Relaxed structures: AuIrS2

In AuIrS2, every S atom was replaced by Se or Te. Each began in the structure of AuIrS2, and the atoms and the lattice relaxed within its symmetry.

AuIrS2 (R-3m), relaxed in PBEsol (Quantum ESPRESSO):
{"group": "R-3m", "cell": {"a": 3.559, "c": 20.615}, "sites": [["Au", "3a", 0, 0, 0], ["Ir", "3b", 0, 0, 0.5], ["S", "6c", 0, 0, 0.1112]]}

AuIrS2 (R-3m), relaxed in r2SCAN (VASP):
{"group": "R-3m", "cell": {"a": 3.588, "c": 20.759}, "sites": [["Au", "3a", 0, 0, 0], ["Ir", "3b", 0, 0, 0.5], ["S", "6c", 0, 0, 0.1108]]}

AuIrS2 (R-3m), relaxed in LDA (SIESTA):
{"group": "R-3m", "cell": {"a": 3.506, "c": 20.777}, "sites": [["Au", "3a", 0, 0, 0], ["Ir", "3b", 0, 0, 0.5], ["S", "6c", 0, 0, 0.1105]]}

AuIrSe2 (R-3m), relaxed in PBEsol (Quantum ESPRESSO):
{"group": "R-3m", "cell": {"a": 3.732, "c": 21.743}, "sites": [["Au", "3a", 0, 0, 0], ["Ir", "3b", 0, 0, 0.5], ["Se", "6c", 0, 0, 0.111]]}

AuIrTe2 (R-3m), relaxed in PBEsol (Quantum ESPRESSO) (doubtful: two programs disagree under PBEsol):
{"group": "R-3m", "cell": {"a": 4.018, "c": 23.28}, "sites": [["Au", "3a", 0, 0, 0], ["Ir", "3b", 0, 0, 0.5], ["Te", "6c", 0, 0, 0.1112]]}

AuIrTe2 (R-3m), relaxed in r2SCAN (VASP) (doubtful: two programs disagree under PBEsol):
{"group": "R-3m", "cell": {"a": 4.019, "c": 23.323}, "sites": [["Au", "3a", 0, 0, 0], ["Ir", "3b", 0, 0, 0.5], ["Te", "6c", 0, 0, 0.1108]]}

AuIrTe2 (R-3m), relaxed in LDA (SIESTA):
{"group": "R-3m", "cell": {"a": 3.975, "c": 23.477}, "sites": [["Au", "3a", 0, 0, 0], ["Ir", "3b", 0, 0, 0.5], ["Te", "6c", 0, 0, 0.1104]]}

AuIrSe2 (R-3m), held on the lattice of AuIrS2, relaxed in HSE06 (VASP):
{"group": "R-3m", "cell": {"a": 3.59, "c": 20.674}, "sites": [["Au", "3a", 0, 0, 0], ["Ir", "3b", 0, 0, 0.5], ["Se", "6c", 0, 0, 0.1101]]}

AuIrSe2 (R-3m), held on the lattice of AuIrS2, relaxed in PBEsol (Quantum ESPRESSO):
{"group": "R-3m", "cell": {"a": 3.559, "c": 20.616}, "sites": [["Au", "3a", 0, 0, 0], ["Ir", "3b", 0, 0, 0.5], ["Se", "6c", 0, 0, 0.1099]]}

AuIrSe2 (R-3m), held on the lattice of AuIrS2, relaxed in r2SCAN (VASP):
{"group": "R-3m", "cell": {"a": 3.588, "c": 20.761}, "sites": [["Au", "3a", 0, 0, 0], ["Ir", "3b", 0, 0, 0.5], ["Se", "6c", 0, 0, 0.1096]]}

AuIrSe2 (R-3m), held on the lattice of AuIrS2, relaxed in LDA (SIESTA):
{"group": "R-3m", "cell": {"a": 3.507, "c": 20.776}, "sites": [["Au", "3a", 0, 0, 0], ["Ir", "3b", 0, 0, 0.5], ["Se", "6c", 0, 0, 0.1088]]}
